Relaxed structures: WMoN2

One point defect at a time was put into WMoN2: N vacancy (next to 3 Mo and 1 W); Mo vacancy; C interstitial. The perfect cell has 36 atoms. Its lattice was held, and the atoms relaxed.

A neutral N vacancy (next to 3 Mo and 1 W) in WMoN2 (P3m1), 36-atom cell, relaxed in PBEsol (VASP):
{"group": "R3m", "cell": {"a": 8.716, "c": 18.967}, "sites": [["Mo", "9b", 0.1084, 0.2168, 0.2318], ["Mo", "9b", 0.1099, 0.5549, 0.5598], ["Mo", "9b", 0.1104, 0.5552, 0.2249], ["N", "3a", 0, 0, 0.6189], ["N", "3a", 0, 0, 0.9536], ["N", "9b", 0.1072, 0.2145, 0.4529], ["N", "9b", 0.1088, 0.2177, 0.1247], ["N", "9b", 0.111, 0.222, 0.7883], ["N", "18c", 0.0009, 0.3294, 0.6207], ["W", "3a", 0, 0, 0.0592], ["W", "3a", 0, 0, 0.3851], ["W", "3a", 0, 0, 0.7248], ["W", "18c", 0.0028, 0.3338, 0.0582]]}

A neutral Mo vacancy in WMoN2 (P3m1), 36-atom cell, relaxed in PBEsol (VASP):
{"group": "R3m", "cell": {"a": 8.716, "c": 18.967}, "sites": [["Mo", "3a", 0, 0, 0.3369], ["Mo", "3a", 0, 0, 0.663], ["Mo", "18c", 0.0029, 0.3416, 0.342], ["N", "3a", 0, 0, 0.2321], ["N", "3a", 0, 0, 0.5598], ["N", "3a", 0, 0, 0.8863], ["N", "9b", 0.2141, 0.1071, 0.7315], ["N", "9b", 0.2182, 0.1091, 0.3971], ["N", "9b", 0.2207, 0.1104, 0.0644], ["N", "18c", 0.0001, 0.334, 0.236], ["W", "9b", 0.2181, 0.4361, 0.5034], ["W", "9b", 0.2193, 0.4386, 0.1684], ["W", "9b", 0.2217, 0.4433, 0.8351]]}

A neutral C interstitial in WMoN2 (P3m1), 36-atom cell, relaxed in PBEsol (VASP):
37
Lattice="0 5.0323 6.3223 -4.3581 2.5161 -6.3223 -4.3581 -2.5161 6.3223" pbc="T T T"
Mo -3.111 1.708 -4.155
Mo -4.35 4.01 -4.199
N -3.512 3.032 -2.343
W -5.608 3.354 -1.379
W -4.23 1.012 -1.157
W -7.165 0.899 -1.099
W -4.254 6.051 -1.141
W -1.291 0.835 -1.045
W -2.76 3.387 -0.413
N -4.397 4.416 -0.032
N -5.704 1.861 0.069
N -2.665 1.533 0.259
C -5.519 2.3 1.348
Mo -7.184 4.036 1.994
Mo -4.4 4.101 1.989
Mo -3.375 1.726 2.147
Mo -5.852 6.639 2.17
Mo -1.431 4.2 2.397
N -1.71 0.932 2.981
N -4.449 5.649 3.224
N -4.469 0.522 3.346
Mo -6.182 1.579 3.268
N -2.99 3.359 3.342
N -5.848 3.552 3.409
W -4.242 0.886 5.284
W -2.869 3.4 5.323
W -5.676 3.464 5.361
N -2.603 1.65 6.284
N -4.19 -0.763 6.515
N -1.376 4.193 6.489
N -7.131 4.304 6.528
N -4.241 4.445 6.475
N -5.531 1.754 6.71
Mo -4.453 3.979 8.406
N -2.97 3.189 9.528
N -4.294 0.614 9.561
N -6.073 3.472 9.65
